Computed properties of CuIr (P4/nmm)

This crystal was built from Ir (Fm-3m) by making a 2 + 2 superlattice of Ir and Cu (001) planes.

How was it computed?
The geometry is from PBE (VASP, 500 eV cutoff) under symmetry constraints. Values from the machine-learned potential PET-OMAD-S follow a separate relaxation.

Computing times, on virtual CPUs of a shared server
Method | k-points | One run
PBE (VASP) | 14×14×5 | 62 s on 1 CPU
PET-OMAD-S | n/a | under 1 s on 1 CPU
One run is the wall time to compute the 4-atom cell from scratch, at fixed geometry with those k-points, plus any analysis of its bands, orbitals and charges, which differs between methods.

The plasma energy is the unscreened one, from the bands' slopes on the Fermi surface, which was sampled on a fine grid of its own, and not on the k-mesh. It is not the plasmon's energy, which is shifted by transitions between bands. Among metals that have been measured, Drude fits to optical data mostly come within 10% of such values for simple and noble metals. They are up to about 40% lower for transition metals and their compounds, and lower still for strongly correlated ones. The mean over directions is a root mean square. Spin-orbit coupling can matter with Ir: in tests on metals with 5d elements, it lowered the plasma energy by 5% typically and 17% at most. The product ρλ of resistivity and mean free path follows from the Fermi surface alone, which was sampled on a fine grid of its own, and not on the k-mesh. It assumes one mean free path λ for all electrons, and gives neither ρ nor λ by itself. The smaller it is, the less resistivity a thin film's or wire's surfaces add. As a guide to real films it is rough: among metals that have been measured, fits to resistivity against thickness match it for some, and are larger for most, at times tenfold. The mean over directions is a harmonic one. Spin-orbit coupling can matter with Ir: in tests on W and Pt, it raised ρλ by 10 to 25%.

What does the calculation predict?
Method | Formation energy (eV/atom) | Volume per atom (Å³) | Drude plasma energy (mean over directions), in eV | Resistivity times mean free path, ρλ (mean over directions), in 10⁻¹⁶ Ω m²
PBE | 0.064 | 13.39 | 4.67 | 10.06
PET-OMAD-S | 0.046 | 12.88 | n/a | n/a

It has no band gap in PBE, and the states at the Fermi level are mainly Ir d.

What is known of its stability?
At 0 K, PBE finds no imaginary vibration at the zone centre. In PBE it is unstable against its elements.

Where are the atoms?
The crystal is tetragonal (P4/nmm). Its primitive cell in extended XYZ format, in Å:
4
Lattice="0 -2.7343 0 -2.7343 0 0 0 0 -7.1627" pbc="T T T"
Cu 0 0 -7.089
Cu -1.367 -1.367 -5.446
Ir 0 0 -3.6
Ir -1.367 -1.367 -1.772